Relaxed structures: V3Ni2

In V3Ni2, a fraction x of the Ni atoms was replaced by Pt. Every composition used one cell of 10 atoms with 4 of these sites, and the atoms and the lattice relaxed.

V3Ni2 (Fmmm), relaxed in r2SCAN (VASP) (doubtful: two programs disagree under PBEsol):
{"group": "Fmmm", "cell": {"a": 3.359, "b": 3.719, "c": 19.136}, "sites": [["Ni", "8i", 0, 0, 0.4036], ["V", "4a", 0, 0, 0], ["V", "8i", 0, 0, 0.1953]]}

V3Ni2 (Fmmm), relaxed in PBEsol (VASP) (doubtful: two programs disagree under PBEsol):
{"group": "Fmmm", "cell": {"a": 3.33, "b": 3.703, "c": 19.043}, "sites": [["Ni", "8i", 0, 0, 0.4034], ["V", "4a", 0, 0, 0], ["V", "8i", 0, 0, 0.1954]]}

V3Ni2 (Fmmm), relaxed in SOGGA (VASP) (doubtful: the cells may differ in a second way, such as a distortion that only some of them made, so their differences needn't come from the stated change):
{"group": "Fmmm", "cell": {"a": 3.326, "b": 3.696, "c": 19.001}, "sites": [["Ni", "8i", 0, 0, 0.4035], ["V", "4a", 0, 0, 0], ["V", "8i", 0, 0, 0.1954]]}

V3NiPt (Cmcm), relaxed in PBEsol (GPAW) (doubtful: two programs disagree under PBEsol):
{"group": "Cmcm", "cell": {"a": 3.626, "b": 19.506, "c": 3.627}, "sites": [["Ni", "4c", 0, 0.3464, 0.25], ["Pt", "4c", 0, 0.1519, 0.25], ["V", "4c", 0, 0.0525, 0.75], ["V", "4c", 0, 0.25, 0.75], ["V", "4c", 0, 0.4475, 0.75]]}

V3Pt2 (Fmmm), relaxed in r2SCAN (VASP):
{"group": "Fmmm", "cell": {"a": 3.773, "b": 3.777, "c": 19.668}, "sites": [["Pt", "8i", 0, 0, 0.4015], ["V", "4a", 0, 0, 0], ["V", "8i", 0, 0, 0.1989]]}

V3Pt2 (Fmmm), relaxed in PBEsol (VASP):
{"group": "Fmmm", "cell": {"a": 3.751, "b": 3.754, "c": 19.517}, "sites": [["Pt", "8i", 0, 0, 0.4016], ["V", "4a", 0, 0, 0], ["V", "8i", 0, 0, 0.199]]}

V3Pt2 (Fmmm), relaxed in SOGGA (VASP):
{"group": "Fmmm", "cell": {"a": 3.741, "b": 3.743, "c": 19.473}, "sites": [["Pt", "8i", 0, 0, 0.4016], ["V", "4a", 0, 0, 0], ["V", "8i", 0, 0, 0.1989]]}
